Crystal record: Rb2ThAu2S4 (C2/m)

Rb2ThAu2S4 was derived from K2ThAu2Te4 (C2/m) by replacing K by Rb, then replacing Te by S.

Method
Structure relaxed by r2SCAN in our DFT code. Also run on that structure: the hybrid HSE06 (VASP). Relaxed separately: PBEsol (our DFT code) and the machine-learned potential MACE-MPA-0+D3(BJ).

Computing times, on virtual CPUs of a shared AMD EPYC server
Method | k-points | One run
r2SCAN (our DFT code) | 6×4×6 | 71 s on 1 CPU
PBEsol (our DFT code) | 6×4×6 | 46 s on 1 CPU
r2SCAN+SOC (our DFT code) | 6×4×6 | 90 s on 2 CPUs
mTASK (VASP) | 6×4×6 | not given
HSE06 (VASP) | 3×2×3 | not given
HSEsol (VASP) | 3×2×3 | not given
MACE-MPA-0+D3(BJ) | n/a | under 1 s on 1 CPU
One run is the wall time to compute the 9-atom cell from scratch, at fixed geometry with those k-points, plus any analysis of its bands, orbitals and charges, which differs between methods.

An atom moved by 0.9 Å as the cell relaxed, so its bonds may not be those that it was built with. The cell's proportions changed by 38% as it relaxed. Spin-orbit coupling is left out of the properties listed below, though the crystal holds Th. The formation energy's elemental references include the S8 molecule. A review of the runs doubts the band gap and harmonic-mean electron mass from PBEsol (our DFT code), as this method may have relaxed the cell to another structure than the given one.

Properties
Property | Method and value
Band gap (eV) | r2SCAN gives 1.22, HSE06 gives 1.77, PBEsol gives 0.66
Formation energy (eV/atom) | r2SCAN gives −1.284, PBEsol gives −1.122, MACE-MPA-0+D3(BJ) gives −1.172
Volume per atom (Å³) | r2SCAN gives 26.87, PBEsol gives 25.25, MACE-MPA-0+D3(BJ) gives 25.61
Bulk modulus (GPa) | PBEsol gives 35, MACE-MPA-0+D3(BJ) gives 36
Harmonic-mean electron mass (m_e) | r2SCAN gives 0.422, PBEsol gives 0.322
Shear modulus (GPa) | PBEsol gives 14, MACE-MPA-0+D3(BJ) gives 18

In r2SCAN the gap is direct; the valence edge is mainly S p and Au d. mTASK in the program VASP disagrees on the harmonic-mean electron mass, giving 0.640 m_e.

Stability
At 0 K, r2SCAN finds no imaginary vibration at the zone centre.

Structure
Monoclinic, C2/m (No. 12), with a = 15.499 Å, b = 4.206 Å, c = 7.898 Å, β = 110.1°
Rb 4i (0.1355, 0, 0.578)
S 4i (0.1930, 0, 0.193), 4i (0.4857, 0, 0.234)
Au 4i (0.6675, 0, 0.022)
Th 2a (0, 0, 0)